Relaxed structures: BaMg2AgIn

In BaMg2AgIn, a fraction x of the Ag atoms was replaced by Cu. Every composition used one cell of 15 atoms with 3 of these sites, and the atoms and the lattice relaxed.

BaMg2AgIn (Fmm2), relaxed in PBEsol (Quantum ESPRESSO):
{"group": "Fmm2", "cell": {"a": 6.595, "b": 6.621, "c": 12.558}, "sites": [["Ag", "4a", 0, 0, 0.3854], ["Ba", "4a", 0, 0, 0.9999], ["In", "4a", 0, 0, 0.6104], ["Mg", "8b", 0.25, 0.25, 0.2568]]}

BaMg2CuIn (Fmm2), relaxed in PBEsol (Quantum ESPRESSO) (doubtful):
{"group": "Fmm2", "cell": {"a": 6.497, "b": 6.532, "c": 12.234}, "sites": [["Ba", "4a", 0, 0, 0.9966], ["Cu", "4a", 0, 0, 0.386], ["In", "4a", 0, 0, 0.6053], ["Mg", "8b", 0.25, 0.25, 0.2607]]}
